MgCoSnO4 (Pnma)

The starting structure is that of CaMgGeO4 (Pnma), with Mg replaced by Co, Ge replaced by Sn, and Ca replaced by Mg.

VASP relaxed the atoms and the lattice in PBE+U, with PBE PAW potentials (O, Mg, Co, Sn_d), a 520 eV cutoff, Gaussian smearing of 0.05 eV, U = 3.32 eV on Co d and 2×4×4 k-points along the computed cell's own vectors. r2SCAN was run once at that geometry, with no U, from the same starting spins. The spins are collinear and spin–orbit coupling is left out, so no moment has an orbital part. An atom's moment is the part within a sphere round it, so the atoms' moments needn't add up to the cell's. In a test, such moments on V to Ni lay typically 0.2 to 0.4 μB from measured ordered moments. In a test, a search of spin orders like the one below ended with antiparallel spins for three in four known antiferromagnets, and with parallel ones for seven in eight ferromagnets.

Computing times, on virtual CPUs of a shared Intel Xeon server
Method | k-points | Work | Runs | Total CPU time
PBE+U (VASP) | 2×4×4 | 1 cell of 28 atoms, relaxed | 4 | 7.6 h
r2SCAN (VASP) | 2×4×4 | 1 cell of 28 atoms, fixed geometry | 1 | 86 min
A total includes any relaxation, mostly from another method's geometry, and further runs for band edges, spin states, other properties or references, whose cells and meshes can differ.

The PBE+U formation energy is against the pure elements, each relaxed by the same method but with no U on Co. It includes the fitted corrections of Wang et al. (2021) that the Materials Project uses: −0.687 eV for each O and −1.638 eV for each Co. In a test on known compounds, such values lay typically 0.05 eV per atom from measured enthalpies, and over 0.18 in one case of ten. It doesn't show whether the crystal is stable against other compounds.

Net spin moment of the 28-atom cell: PBE+U gives 12.00 μB, r2SCAN gives 11.99 μB
Formation energy: PBE+U gives −2.023 eV/atom
Volume: PBE+U gives 12.15 Å³ per atom

In PBE+U the state given has parallel spins, and a gap at the computed k-points. Its spins started with sizes of 4 μB on Co. The crystal was first relaxed from a start with parallel spins, and two other patterns of signs were then tried at that geometry. The first state is the one given. The nearest other had antiparallel spins that cancel, and lay within 1 meV per atom of Co of it, above or below. So small a difference leaves the true order open. The relaxation kept the symmetry of the atoms and their starting spins. Any distortions of under 0.02 Å were then averaged out.

The crystal is orthorhombic (Pnma). Its 28-atom cell in JSON:
{"lattice_angstrom": [[10.4811, 0.0, 0.0], [0.0, 6.1507, 0.0], [0.0, 0.0, 5.2762]], "species": ["O", "O", "O", "O", "O", "O", "O", "O", "O", "O", "O", "O", "O", "O", "O", "O", "Mg", "Mg", "Mg", "Mg", "Co", "Co", "Co", "Co", "Sn", "Sn", "Sn", "Sn"], "fractional": [[0.8289, 0.4963, 0.2464], [0.6711, 0.5037, 0.7464], [0.9336, 0.75, 0.7203], [0.3289, 0.0037, 0.2536], [0.3289, 0.4963, 0.2536], [0.4087, 0.25, 0.6751], [0.6711, 0.9963, 0.7464], [0.0913, 0.75, 0.1751], [0.4336, 0.75, 0.7797], [0.8289, 0.0037, 0.2464], [0.1711, 0.5037, 0.7536], [0.5913, 0.75, 0.3249], [0.9087, 0.25, 0.8249], [0.1711, 0.9963, 0.7536], [0.0664, 0.25, 0.2797], [0.5664, 0.25, 0.2203], [0.2251, 0.25, 0.513], [0.7251, 0.25, 0.987], [0.7749, 0.75, 0.487], [0.2749, 0.75, 0.013], [0.0, 0.5, 0.0], [0.5, 0.0, 0.5], [0.5, 0.5, 0.5], [0.0, 0.0, 0.0], [0.3955, 0.25, 0.0473], [0.8955, 0.25, 0.4527], [0.1045, 0.75, 0.5473], [0.6045, 0.75, 0.9527]]}

Spin moments in μB, in the same order of atoms:
PBE+U: 0.04 0.04 0.06 0.04 0.04 0.06 0.04 0.06 0.06 0.04 0.04 0.06 0.06 0.04 0.06 0.06 0.00 0.00 0.00 0.00 2.72 2.72 2.72 2.72 0.00 0.00 0.00 0.00
r2SCAN: 0.05 0.05 0.08 0.05 0.05 0.08 0.05 0.08 0.08 0.05 0.05 0.08 0.08 0.05 0.08 0.08 0.00 0.00 0.00 0.00 2.69 2.69 2.69 2.69 0.00 0.00 0.00 0.00